Relaxed structures: InAlN2

A uniaxial stress strained InAlN2 along [0001]. Positive strain is tensile. Indices refer to the conventional cell of the ordered crystal (P3m1). The atoms and the rest of the lattice relaxed, so that the only stress is the imposed one.

InAlN2 (P3m1), -1.5% uniaxial strain along [0001], relaxed in r2SCAN (VASP):
{"group": "P3m1", "cell": {"a": 3.33, "c": 10.71}, "sites": [["Al", "1a", 0, 0, 0.238], ["Al", "1c", "2/3", "1/3", 0.0156], ["In", "1a", 0, 0, 0.7639], ["In", "1c", "2/3", "1/3", 0.4871], ["N", "1a", 0, 0, 0.4112], ["N", "1a", 0, 0, 0.9676], ["N", "1c", "2/3", "1/3", 0.1897], ["N", "1c", "2/3", "1/3", 0.6869]]}

InAlN2 (P3m1), -0.75% uniaxial strain along [0001], relaxed in r2SCAN (VASP):
{"group": "P3m1", "cell": {"a": 3.323, "c": 10.791}, "sites": [["Al", "1a", 0, 0, 0.2385], ["Al", "1c", "2/3", "1/3", 0.0159], ["In", "1a", 0, 0, 0.7644], ["In", "1c", "2/3", "1/3", 0.4877], ["N", "1a", 0, 0, 0.4108], ["N", "1a", 0, 0, 0.9671], ["N", "1c", "2/3", "1/3", 0.1892], ["N", "1c", "2/3", "1/3", 0.6864]]}

InAlN2 (P3m1), -0.75% uniaxial strain along [0001], relaxed in PBEsol (Quantum ESPRESSO):
{"group": "P3m1", "cell": {"a": 3.319, "c": 10.76}, "sites": [["Al", "1a", 0, 0, 0.2384], ["Al", "1c", "2/3", "1/3", 0.0149], ["In", "1a", 0, 0, 0.764], ["In", "1c", "2/3", "1/3", 0.4883], ["N", "1a", 0, 0, 0.4121], ["N", "1a", 0, 0, 0.9662], ["N", "1c", "2/3", "1/3", 0.1894], ["N", "1c", "2/3", "1/3", 0.6867]]}

InAlN2 (P3m1), +0.75% uniaxial strain along [0001], relaxed in r2SCAN (VASP):
{"group": "P3m1", "cell": {"a": 3.31, "c": 10.954}, "sites": [["Al", "1a", 0, 0, 0.2394], ["Al", "1c", "2/3", "1/3", 0.0165], ["In", "1a", 0, 0, 0.7652], ["In", "1c", "2/3", "1/3", 0.4888], ["N", "1a", 0, 0, 0.4099], ["N", "1a", 0, 0, 0.9663], ["N", "1c", "2/3", "1/3", 0.1884], ["N", "1c", "2/3", "1/3", 0.6856]]}

InAlN2 (P3m1), +0.75% uniaxial strain along [0001], relaxed in PBEsol (Quantum ESPRESSO):
{"group": "P3m1", "cell": {"a": 3.305, "c": 10.922}, "sites": [["Al", "1a", 0, 0, 0.2394], ["Al", "1c", "2/3", "1/3", 0.0155], ["In", "1a", 0, 0, 0.7648], ["In", "1c", "2/3", "1/3", 0.4894], ["N", "1a", 0, 0, 0.4113], ["N", "1a", 0, 0, 0.9653], ["N", "1c", "2/3", "1/3", 0.1885], ["N", "1c", "2/3", "1/3", 0.6858]]}

InAlN2 (P3m1), +1.5% uniaxial strain along [0001], relaxed in r2SCAN (VASP):
{"group": "P3m1", "cell": {"a": 3.303, "c": 11.036}, "sites": [["Al", "1a", 0, 0, 0.2398], ["Al", "1c", "2/3", "1/3", 0.0167], ["In", "1a", 0, 0, 0.7656], ["In", "1c", "2/3", "1/3", 0.4892], ["N", "1a", 0, 0, 0.4096], ["N", "1a", 0, 0, 0.9659], ["N", "1c", "2/3", "1/3", 0.188], ["N", "1c", "2/3", "1/3", 0.6852]]}

InAlN2 (P3m1), +1.5% uniaxial strain along [0001], other dimensions held, relaxed in r2SCAN (VASP):
{"group": "P3m1", "cell": {"a": 3.316, "c": 11.036}, "sites": [["Al", "1a", 0, 0, 0.2398], ["Al", "1c", "2/3", "1/3", 0.0167], ["In", "1a", 0, 0, 0.7653], ["In", "1c", "2/3", "1/3", 0.4889], ["N", "1a", 0, 0, 0.4098], ["N", "1a", 0, 0, 0.966], ["N", "1c", "2/3", "1/3", 0.1881], ["N", "1c", "2/3", "1/3", 0.6854]]}

InAlN2 (P3m1), +1.5% uniaxial strain along [0001], other dimensions held, relaxed in PBEsol (Quantum ESPRESSO):
{"group": "P3m1", "cell": {"a": 3.312, "c": 11.004}, "sites": [["Al", "1a", 0, 0, 0.2398], ["Al", "1c", "2/3", "1/3", 0.0157], ["In", "1a", 0, 0, 0.7649], ["In", "1c", "2/3", "1/3", 0.4896], ["N", "1a", 0, 0, 0.4112], ["N", "1a", 0, 0, 0.965], ["N", "1c", "2/3", "1/3", 0.1883], ["N", "1c", "2/3", "1/3", 0.6856]]}
